Relaxed structures: CuC2N3

Hydrostatic pressure was applied to CuC2N3. The atoms and the lattice relaxed at each pressure.

CuC2N3 (Pnma), relaxed in PBEsol (GPAW):
{"group": "Pnma", "cell": {"a": 15.04, "b": 3.46, "c": 6.204}, "sites": [["C", "4c", 0.0921, 0.75, 0.6221], ["C", "4c", 0.2385, 0.75, 0.5069], ["Cu", "4c", 0.0682, 0.25, 0.0971], ["N", "4c", 0.0301, 0.75, 0.7377], ["N", "4c", 0.1539, 0.75, 0.4806], ["N", "4c", 0.1833, 0.25, 0.0076]]}

CuC2N3 (Pnma), at 4 GPa, relaxed in r2SCAN (VASP):
{"group": "Pnma", "cell": {"a": 15.12, "b": 3.211, "c": 5.652}, "sites": [["C", "4c", 0.0852, 0.75, 0.6156], ["C", "4c", 0.2295, 0.75, 0.4889], ["Cu", "4c", 0.0786, 0.25, 0.0902], ["N", "4c", 0.0242, 0.75, 0.7435], ["N", "4c", 0.1455, 0.75, 0.458], ["N", "4c", 0.193, 0.25, 0.9857]]}

CuC2N3 (Pnma), at 4 GPa, relaxed in PBEsol (GPAW):
{"group": "Pnma", "cell": {"a": 14.958, "b": 3.174, "c": 5.649}, "sites": [["C", "4c", 0.0869, 0.75, 0.6058], ["C", "4c", 0.2326, 0.75, 0.4762], ["Cu", "4c", 0.0719, 0.25, 0.0723], ["N", "4c", 0.0261, 0.75, 0.7381], ["N", "4c", 0.1475, 0.75, 0.4475], ["N", "4c", 0.1889, 0.25, 0.9756]]}

CuC2N3 (Pnma), at 8 GPa, relaxed in r2SCAN (VASP):
{"group": "Pnma", "cell": {"a": 15.145, "b": 3.086, "c": 5.393}, "sites": [["C", "4c", 0.0831, 0.75, 0.612], ["C", "4c", 0.2267, 0.75, 0.4781], ["Cu", "4c", 0.0829, 0.25, 0.0897], ["N", "4c", 0.0229, 0.75, 0.748], ["N", "4c", 0.1428, 0.75, 0.4454], ["N", "4c", 0.1962, 0.25, 0.9705]]}

CuC2N3 (Pnma), at 8 GPa, relaxed in PBEsol (GPAW):
{"group": "Pnma", "cell": {"a": 14.968, "b": 3.054, "c": 5.396}, "sites": [["C", "4c", 0.085, 0.75, 0.5994], ["C", "4c", 0.2299, 0.75, 0.4627], ["Cu", "4c", 0.0748, 0.25, 0.0654], ["N", "4c", 0.0251, 0.75, 0.7406], ["N", "4c", 0.1449, 0.75, 0.4323], ["N", "4c", 0.1917, 0.25, 0.96]]}

CuC2N3 (Pnma), at 12 GPa, relaxed in r2SCAN (VASP):
{"group": "Pnma", "cell": {"a": 15.147, "b": 3.011, "c": 5.189}, "sites": [["C", "4c", 0.0815, 0.75, 0.6088], ["C", "4c", 0.2243, 0.75, 0.4674], ["Cu", "4c", 0.0876, 0.25, 0.0955], ["N", "4c", 0.0224, 0.75, 0.7534], ["N", "4c", 0.1403, 0.75, 0.4323], ["N", "4c", 0.1987, 0.25, 0.9523]]}

CuC2N3 (Pnma), at 12 GPa, relaxed in PBEsol (GPAW):
{"group": "Pnma", "cell": {"a": 15.218, "b": 2.975, "c": 5.042}, "sites": [["C", "4c", 0.0795, 0.75, 0.609], ["C", "4c", 0.2228, 0.75, 0.4682], ["Cu", "4c", 0.0928, 0.25, 0.1078], ["N", "4c", 0.0206, 0.75, 0.7589], ["N", "4c", 0.1389, 0.75, 0.4272], ["N", "4c", 0.2005, 0.25, 0.9399]]}
